Monoclinic RbGdSeS from first principles

RbGdSeS was modelled from CsGdS2 (R-3m) by making a 1 + 1 superlattice of S and Se (11-20) planes, then replacing Cs by Rb.

How was it computed?
Structure relaxed by PBEsol in our DFT code. Also run on that structure: AM05+U (VASP; U = 6 eV on Gd f). Relaxed separately: the hybrid HSE06 (our DFT code).

Computing times, on virtual CPUs of a shared AMD EPYC server
Method | k-points | One run
PBEsol (our DFT code) | 6×4×3 | 80 s on 1 CPU
AM05+U (VASP) | 6×4×3 | not given
r2SCAN (our DFT code) | 6×4×3 | 1.7 min on 1 CPU
HSE06 (our DFT code) | 4×2×2 | 1.8 min on 2 CPUs
r2SCAN0 (our DFT code) | 4×2×2 | 2.1 min on 2 CPUs
One run is the wall time to compute the 8-atom cell from scratch, at fixed geometry with those k-points, plus any analysis of its bands, orbitals and charges, which differs between methods. Semilocal runs correct the energies, forces and stresses of HSE06 (our DFT code) and r2SCAN0 (our DFT code) for a coarse k-mesh, and a single run's time leaves them out.

The formation energy's elemental references include the S8 molecule. PBEsol: Without U the 4f levels lie too near the Fermi level. HSE06: An open 4f shell can settle in one of several states, which need not be the lowest. AM05+U: An open 4f shell can settle in one of several states. The HSE06 k-mesh is coarse, which can put its gap about 0.05 eV off. Bulk RbGdSeS was computed with parallel spins. At its relaxed geometry under PBEsol, the lower of two antiparallel starts ends within 15 meV per magnetic atom, so the true order is left open.

Where are the atoms?
Monoclinic, P2/m (No. 10), with a = 7.171 Å, b = 4.142 Å, c = 8.087 Å, β = 107.2°
Se 2m (0.234, 0, 0.705)
S 2n (0.270, 1/2, 0.314)
Rb 1a (0, 0, 0), 1e (1/2, 1/2, 0)
Gd 1g (1/2, 0, 1/2), 1f (0, 1/2, 1/2)

What does the calculation predict?
Property | PBEsol | HSE06 | AM05+U
Band gap (eV) | 1.52 | 2.63 | 1.72
Formation energy (eV/atom) | −1.818 | −1.963 | n/a
Spin moment per atom (μB) | 1.75 | 1.75 | 1.75
Volume per atom (Å³) | 28.68 | 29.89 | n/a

In PBEsol the valence edge is mainly Se p and S p; the conduction edge is mainly Gd f. r2SCAN0 typically makes a semiconductor's gap 0.7 eV too wide. The hybrid r2SCAN0 in our DFT code disagrees on the band gap, giving 3.52 eV.

What is known of its stability?
At 0 K, PBEsol finds no imaginary vibration at the zone centre.